Relaxed structures: MgZn2S2Se

One point defect at a time was put into MgZn2S2Se: Mg vacancy; Se-on-S antisite (next to 3 Mg and 1 Zn); Mg interstitial. The perfect cell has 24 atoms. Its lattice was held, and the atoms relaxed.

MgZn2S2Se (P3m1), relaxed in PBE (VASP):
{"group": "P3m1", "cell": {"a": 3.977, "c": 9.759}, "sites": [["Mg", "1b", "1/3", "2/3", 0.6769], ["S", "1a", 0, 0, 0.078], ["S", "1c", "2/3", "1/3", 0.7615], ["Se", "1b", "1/3", "2/3", 0.4107], ["Zn", "1a", 0, 0, 0.3192], ["Zn", "1c", "2/3", "1/3", 0.0037]]}

A neutral Mg vacancy in MgZn2S2Se (P3m1), 24-atom cell, spin-polarized, relaxed in PBE (VASP):
{"group": "P3m1", "cell": {"a": 7.955, "c": 9.759}, "sites": [["Mg", "3d", 0.335, 0.1675, 0.6822], ["S", "1a", 0, 0, 0.7635], ["S", "1c", "2/3", "1/3", 0.0769], ["S", "3d", 0.0049, 0.5024, 0.7599], ["S", "3d", 0.1674, 0.3349, 0.0785], ["Se", "1b", "1/3", "2/3", 0.4212], ["Se", "3d", 0.3323, 0.1662, 0.4108], ["Zn", "1a", 0, 0, 0.0049], ["Zn", "1c", "2/3", "1/3", 0.3168], ["Zn", "3d", 0.0011, 0.5006, 0.9962], ["Zn", "3d", 0.1706, 0.3413, 0.319]]}

A neutral Se-on-S antisite (next to 3 Mg and 1 Zn) in MgZn2S2Se (P3m1), 24-atom cell, relaxed in PBE (VASP):
{"group": "P3m1", "cell": {"a": 7.955, "c": 9.759}, "sites": [["Mg", "1c", "2/3", "1/3", 0.6782], ["Mg", "3d", 0.1615, 0.3231, 0.6728], ["S", "1a", 0, 0, 0.0756], ["S", "3d", 0.3339, 0.167, 0.7622], ["S", "3d", 0.501, 0.0019, 0.0801], ["Se", "1b", "1/3", "2/3", 0.7613], ["Se", "1c", "2/3", "1/3", 0.4133], ["Se", "3d", 0.1659, 0.3317, 0.4082], ["Zn", "1a", 0, 0, 0.3154], ["Zn", "1b", "1/3", "2/3", 0.0127], ["Zn", "3d", 0.3335, 0.1667, 0.0041], ["Zn", "3d", 0.5009, 0.0017, 0.3205]]}

A neutral Mg interstitial in MgZn2S2Se (P3m1), 24-atom cell, relaxed in PBE (VASP):
25
Lattice="7.9547 0 0 -3.9773 6.889 0 0 0 9.7593" pbc="T T T"
Zn 2.196 3.493 0.01
Zn -1.464 3.641 0.014
Zn 4.176 0.031 0.057
S 0.319 2.24 0.6
S -1.801 5.887 0.701
S 2.168 5.762 0.789
S 3.79 2.121 0.989
Zn 5.552 3.175 2.194
Mg -0.019 2.351 3.029
Zn -1.841 5.495 3.068
Zn 2.084 5.737 3.139
Zn 3.597 1.986 3.387
Se 5.865 1.101 4.088
Se 3.944 4.425 4.06
Se 1.716 0.823 4.182
Se 0.178 4.624 4.156
Mg 4.143 4.559 6.623
Mg 2.095 1.108 6.724
Mg 6.095 1.159 6.655
Mg 0.19 4.622 6.694
S 2.172 3.431 7.438
S -3.89 6.835 7.415
S 4.13 0.026 7.487
S -1.817 3.455 7.474
Zn -3.805 6.875 9.735
